Relaxed structures: AlAsO4

In AlAsO4, every As atom was replaced by Sb or Bi. Each began in the structure of AlAsO4, and the atoms and the lattice relaxed within its symmetry.

AlAsO4 (P3121), relaxed in vdW-DF2 (VASP):
{"group": "P3_121", "cell": {"a": 5.116, "c": 11.51}, "sites": [["Al", "3a", 0, 0.4561, "2/3"], ["As", "3b", 0, 0.4541, "1/6"], ["O", "6c", 0.1052, 0.7012, 0.2829], ["O", "6c", 0.1104, 0.7091, 0.787]]}

AlAsO4 (P3121), relaxed in r2SCAN+D4 (our DFT code):
{"group": "P3_121", "cell": {"a": 4.986, "c": 11.213}, "sites": [["Al", "3a", 0, 0.4547, "2/3"], ["As", "3b", 0, 0.4523, "1/6"], ["O", "6c", 0.1021, 0.6972, 0.2824], ["O", "6c", 0.1103, 0.7091, 0.7882]]}

AlAsO4 (P3121), relaxed in LDA (CP2K):
{"group": "P3_121", "cell": {"a": 4.893, "c": 11.115}, "sites": [["Al", "3a", 0, 0.4504, "2/3"], ["As", "3b", 0, 0.4471, "1/6"], ["O", "6c", 0.0884, 0.6892, 0.2861], ["O", "6c", 0.0941, 0.6996, 0.7915]]}

AlSbO4 (P3121), relaxed in vdW-DF2 (VASP):
{"group": "P3_121", "cell": {"a": 5.29, "c": 12.044}, "sites": [["Al", "3a", 0, 0.4486, "2/3"], ["O", "6c", 0.0819, 0.6845, 0.7837], ["O", "6c", 0.1045, 0.704, 0.2921], ["Sb", "3b", 0, 0.4466, "1/6"]]}

AlSbO4 (P3121), relaxed in r2SCAN+D4 (our DFT code):
{"group": "P3_121", "cell": {"a": 5.139, "c": 11.732}, "sites": [["Al", "3a", 0, 0.4451, "2/3"], ["O", "6c", 0.0776, 0.6818, 0.785], ["O", "6c", 0.0973, 0.6991, 0.2923], ["Sb", "3b", 0, 0.4435, "1/6"]]}

AlSbO4 (P3121), relaxed in LDA (CP2K):
{"group": "P3_121", "cell": {"a": 5.027, "c": 11.64}, "sites": [["Al", "3a", 0, 0.4397, "2/3"], ["O", "6c", 0.0573, 0.6703, 0.7875], ["O", "6c", 0.0818, 0.691, 0.2964], ["Sb", "3b", 0, 0.4371, "1/6"]]}

AlBiO4 (P3121), relaxed in r2SCAN (our DFT code):
{"group": "P3_121", "cell": {"a": 5.141, "c": 12.089}, "sites": [["Al", "3a", 0, 0.4364, "2/3"], ["Bi", "3b", 0, 0.4364, "1/6"], ["O", "6c", 0.0462, 0.6568, 0.785], ["O", "6c", 0.0814, 0.6947, 0.3004]]}

AlBiO4 (P3121), relaxed in vdW-DF2 (VASP):
{"group": "P3_121", "cell": {"a": 5.284, "c": 12.424}, "sites": [["Al", "3a", 0, 0.4371, "2/3"], ["Bi", "3b", 0, 0.4356, "1/6"], ["O", "6c", 0.0433, 0.6533, 0.7842], ["O", "6c", 0.0856, 0.6975, 0.3017]]}

AlBiO4 (P3121), relaxed in r2SCAN+D4 (our DFT code):
{"group": "P3_121", "cell": {"a": 5.066, "c": 12.014}, "sites": [["Al", "3a", 0, 0.4305, "2/3"], ["Bi", "3b", 0, 0.432, "1/6"], ["O", "6c", 0.0361, 0.6505, 0.7857], ["O", "6c", 0.0697, 0.6909, 0.3013]]}

AlBiO4 (P3121), relaxed in LDA (CP2K):
{"group": "P3_121", "cell": {"a": 4.985, "c": 11.889}, "sites": [["Al", "3a", 0, 0.4292, "2/3"], ["Bi", "3b", 0, 0.4279, "1/6"], ["O", "6c", 0.0211, 0.6439, 0.7872], ["O", "6c", 0.0617, 0.6863, 0.3041]]}

AlSbO4 (P3121), held on the lattice of AlAsO4, relaxed in r2SCAN (our DFT code):
{"group": "P3_121", "cell": {"a": 5.034, "c": 11.265}, "sites": [["Al", "3a", 0, 0.4312, "2/3"], ["O", "6c", 0.0548, 0.6693, 0.7887], ["O", "6c", 0.0752, 0.6888, 0.2967], ["Sb", "3b", 0, 0.4299, "1/6"]]}

AlSbO4 (P3121), held on the lattice of AlAsO4, relaxed in PBEsol (our DFT code):
{"group": "P3_121", "cell": {"a": 5.048, "c": 11.303}, "sites": [["Al", "3a", 0, 0.4324, "2/3"], ["O", "6c", 0.053, 0.6692, 0.7894], ["O", "6c", 0.0743, 0.6884, 0.2974], ["Sb", "3b", 0, 0.4305, "1/6"]]}

AlSbO4 (P3121), held on the lattice of AlAsO4, relaxed in vdW-DF2 (VASP):
{"group": "P3_121", "cell": {"a": 5.116, "c": 11.511}, "sites": [["Al", "3a", 0, 0.4305, "2/3"], ["O", "6c", 0.0512, 0.6667, 0.7883], ["O", "6c", 0.0741, 0.69, 0.2974], ["Sb", "3b", 0, 0.4295, "1/6"]]}

AlSbO4 (P3121), held on the lattice of AlAsO4, relaxed in r2SCAN+D4 (our DFT code):
{"group": "P3_121", "cell": {"a": 4.987, "c": 11.213}, "sites": [["Al", "3a", 0, 0.4275, "2/3"], ["O", "6c", 0.048, 0.6657, 0.7892], ["O", "6c", 0.068, 0.6861, 0.2972], ["Sb", "3b", 0, 0.4267, "1/6"]]}

AlSbO4 (P3121), held on the lattice of AlAsO4, relaxed in LDA (CP2K):
{"group": "P3_121", "cell": {"a": 4.894, "c": 11.115}, "sites": [["Al", "3a", 0, 0.4227, "2/3"], ["O", "6c", 0.0286, 0.6576, 0.7902], ["O", "6c", 0.0551, 0.6808, 0.3], ["Sb", "3b", 0, 0.4199, "1/6"]]}
